Relaxed structures: Rb2Se

In Rb2Se, every Se atom was replaced by S or Te. Each began in the structure of Rb2Se, and the atoms and the lattice relaxed within its symmetry.

Rb2Se (Fm-3m), relaxed in PBE+D2 (ABINIT):
{"group": "Fm-3m", "cell": {"a": 7.982}, "sites": [["Rb", "8c", 0.25, 0.25, 0.25], ["Se", "4a", 0, 0, 0]]}

Rb2S (Fm-3m), relaxed in PBE+D2 (ABINIT):
{"group": "Fm-3m", "cell": {"a": 7.69}, "sites": [["Rb", "8c", 0.25, 0.25, 0.25], ["S", "4a", 0, 0, 0]]}

Rb2Te (Fm-3m), relaxed in PBE+D2 (ABINIT):
{"group": "Fm-3m", "cell": {"a": 8.443}, "sites": [["Rb", "8c", 0.25, 0.25, 0.25], ["Te", "4a", 0, 0, 0]]}

Rb2S (Fm-3m), held on the lattice of Rb2Se, relaxed in r2SCAN (VASP):
{"group": "Fm-3m", "cell": {"a": 8.052}, "sites": [["Rb", "8c", 0.25, 0.25, 0.25], ["S", "4a", 0, 0, 0]]}

Rb2S (Fm-3m), held on the lattice of Rb2Se, relaxed in PBEsol (Quantum ESPRESSO):
{"group": "Fm-3m", "cell": {"a": 7.943}, "sites": [["Rb", "8c", 0.25, 0.25, 0.25], ["S", "4a", 0, 0, 0]]}

Rb2S (Fm-3m), held on the lattice of Rb2Se, relaxed in PBE+D2 (ABINIT):
{"group": "Fm-3m", "cell": {"a": 7.982}, "sites": [["Rb", "8c", 0.25, 0.25, 0.25], ["S", "4a", 0, 0, 0]]}
